Relaxed structures: Y8As3Te4Se

One point defect at a time was put into Y8As3Te4Se: Se interstitial; Y interstitial; Te interstitial. The perfect cell has 32 atoms. Its lattice was held, and the atoms relaxed.

A neutral Se interstitial in Y8As3Te4Se (R-3m), 32-atom cell, relaxed in r2SCAN:
{"group": "R3m", "cell": {"a": 8.385, "c": 42.413}, "sites": [["As", "9b", 0.1682, 0.3364, 0.5884], ["As", "9b", 0.1701, 0.3402, 0.0899], ["Se", "3a", 0, 0, 0.2442], ["Se", "3a", 0, 0, 0.3145], ["Se", "3a", 0, 0, 0.7582], ["Te", "3a", 0, 0, 0.0066], ["Te", "3a", 0, 0, 0.5042], ["Te", "9b", 0.1667, 0.3334, 0.8386], ["Te", "9b", 0.1895, 0.379, 0.344], ["Y", "3a", 0, 0, 0.1258], ["Y", "3a", 0, 0, 0.3812], ["Y", "3a", 0, 0, 0.6233], ["Y", "3a", 0, 0, 0.8849], ["Y", "9b", 0.0043, 0.5021, 0.1261], ["Y", "9b", 0.0107, 0.5053, 0.6254], ["Y", "9b", 0.1698, 0.3396, 0.7222], ["Y", "9b", 0.1749, 0.3499, 0.2178]]}

A neutral Se interstitial in Y8As3Te4Se (R-3m), 32-atom cell, relaxed in PBEsol:
{"group": "R3m", "cell": {"a": 8.268, "c": 41.898}, "sites": [["As", "9b", 0.1681, 0.3362, 0.5879], ["As", "9b", 0.1702, 0.3405, 0.0901], ["Se", "3a", 0, 0, 0.2463], ["Se", "3a", 0, 0, 0.3161], ["Se", "3a", 0, 0, 0.7577], ["Te", "3a", 0, 0, 0.0067], ["Te", "3a", 0, 0, 0.5043], ["Te", "9b", 0.1674, 0.3348, 0.8386], ["Te", "9b", 0.1903, 0.3807, 0.3433], ["Y", "3a", 0, 0, 0.1257], ["Y", "3a", 0, 0, 0.3825], ["Y", "3a", 0, 0, 0.6228], ["Y", "3a", 0, 0, 0.8844], ["Y", "9b", 0.0021, 0.5011, 0.1263], ["Y", "9b", 0.0107, 0.5054, 0.6253], ["Y", "9b", 0.1701, 0.3402, 0.722], ["Y", "9b", 0.1731, 0.3463, 0.2176]]}

A neutral Y interstitial in Y8As3Te4Se (R-3m), 32-atom cell, relaxed in r2SCAN:
33
Lattice="4.1927 7.2619 0 4.1927 -7.2619 0 0 -4.8413 -14.1375" pbc="T T T"
Te 4.342 -4.757 -14.029
Te 8.261 -4.769 -14.045
Te 6.291 -1.382 -14.029
Te 2.092 -1.208 -14.003
Y 4.194 -9.719 -11.99
Y 6.321 -6.034 -11.99
Y 4.183 -2.415 -11.98
Y 2.063 -6.033 -11.88
Se 4.213 -7.273 -10.513
As 2.092 -3.601 -10.509
As 6.286 -3.629 -10.516
As 4.165 -0.012 -10.509
Y 4.182 -4.809 -9.036
Y 2.125 -1.227 -8.995
Y 6.255 -1.217 -9.036
Y 4.196 2.419 -9.034
Te 2.093 -6.05 -7.08
Te 6.287 -6.029 -7.086
Te 4.214 -2.433 -7.084
Te 8.364 -2.43 -7.086
Y 4.211 -7.272 -5.154
Y 2.13 -3.586 -5.157
Y 4.17 -0.052 -5.157
Y 6.262 -3.615 -5.105
As 4.114 -4.886 -3.698
As 2.089 -1.206 -3.671
As 6.289 -1.12 -3.698
Se 4.275 2.373 -3.706
Y 4.509 -2.603 -2.184
Y 2.078 1.572 -2.173
Y 3.87 4.676 -2.173
Y 6.324 1.19 -2.111
Y 2.113 -1.22 -1.013

A neutral Y interstitial in Y8As3Te4Se (R-3m), 32-atom cell, relaxed in PBEsol:
33
Lattice="4.134 7.1603 0 4.134 -7.1603 0 0 -4.7735 -13.9662" pbc="T T T"
Te 4.298 -4.68 -13.862
Te 8.121 -4.689 -13.877
Te 6.202 -1.382 -13.862
Te 2.059 -1.189 -13.824
Y 4.139 -9.57 -11.842
Y 2.044 -5.953 -11.751
Y 6.224 -5.96 -11.842
Y 4.12 -2.379 -11.838
Se 4.15 -7.17 -10.38
As 2.064 -3.557 -10.377
As 6.197 -3.578 -10.387
As 4.112 -0.009 -10.377
Y 4.126 -4.752 -8.916
Y 2.087 -1.205 -8.876
Y 6.179 -1.197 -8.916
Y 4.135 2.386 -8.911
Te 2.064 -5.965 -6.994
Te 6.2 -5.943 -7.001
Te 4.158 -2.4 -7.003
Te 8.247 -2.397 -7.001
Y 4.153 -7.171 -5.109
Y 6.181 -3.569 -5.062
Y 2.095 -3.54 -5.11
Y 4.113 -0.044 -5.11
As 4.067 -4.815 -3.659
As 6.203 -1.115 -3.659
Se 4.206 2.345 -3.677
As 2.061 -1.19 -3.622
Y 4.436 -2.561 -2.141
Y 6.221 1.182 -2.101
Y 2.061 1.545 -2.129
Y 3.827 4.603 -2.129
Y 2.078 -1.2 -0.985

A neutral Te interstitial in Y8As3Te4Se (R-3m), 32-atom cell, relaxed in r2SCAN:
33
Lattice="4.1927 7.2619 0 4.1927 -7.2619 0 0 -4.8413 -14.1375" pbc="T T T"
Te 4.193 -4.921 -14.053
Te 2.108 -1.279 -14.067
Te 6.277 -1.279 -14.067
Te 4.193 2.287 -13.969
Y 4.193 -9.794 -12.128
Y 2.102 -6.109 -12.104
Y 6.284 -6.109 -12.104
Y 4.193 -2.516 -12.123
As 4.193 -0.073 -10.656
Se 4.193 -7.345 -10.614
As 2.108 -3.708 -10.62
As 6.277 -3.708 -10.62
Y 4.193 -4.897 -9.078
Y 2.165 -1.276 -9.132
Y 6.22 -1.276 -9.132
Y 4.193 2.313 -9.136
Te 4.193 -9.737 -7.535
Te 4.193 -2.503 -7.144
Te 2.109 1.153 -7.065
Te 6.276 1.153 -7.065
Y 2.286 -3.688 -5.071
Y 6.099 -3.688 -5.071
Y 4.193 -0.235 -5.084
Y 4.193 -7.148 -5.042
Se 4.193 4.811 -4.576
As 4.193 -4.892 -3.371
As 2.267 -1.173 -3.353
As 6.119 -1.173 -3.353
Te 4.193 2.108 -3.313
Y 4.193 -2.482 -1.883
Y 4.193 4.882 -1.903
Y 1.942 1.051 -1.789
Y 6.443 1.051 -1.789

A neutral Te interstitial in Y8As3Te4Se (R-3m), 32-atom cell, relaxed in PBEsol:
33
Lattice="4.134 7.1603 0 4.134 -7.1603 0 0 -4.7735 -13.9662" pbc="T T T"
Te 4.134 -4.843 -13.901
Te 2.075 -1.264 -13.894
Te 6.193 -1.264 -13.894
Te 4.134 2.264 -13.783
Y 4.134 -9.644 -11.981
Y 2.088 -6.031 -11.965
Y 6.18 -6.031 -11.965
Y 4.134 -2.484 -11.984
Se 4.134 -7.25 -10.472
As 2.077 -3.657 -10.486
As 6.192 -3.657 -10.486
As 4.134 -0.076 -10.531
Y 4.134 -4.843 -8.962
Y 2.126 -1.259 -9.01
Y 6.142 -1.259 -9.01
Y 4.134 2.277 -9.021
Te 4.134 -9.616 -7.378
Te 4.134 -2.476 -7.071
Te 2.089 1.13 -6.999
Te 6.179 1.13 -6.999
Y 4.134 -7.02 -5.011
Y 2.24 -3.65 -5.038
Y 6.028 -3.65 -5.038
Y 4.134 -0.23 -5.049
Se 4.134 4.77 -4.467
As 4.134 -4.81 -3.34
As 2.228 -1.156 -3.327
As 6.04 -1.156 -3.327
Te 4.134 2.085 -3.287
Y 4.134 -2.447 -1.854
Y 1.909 1.045 -1.768
Y 6.359 1.045 -1.768
Y 4.134 4.81 -1.822
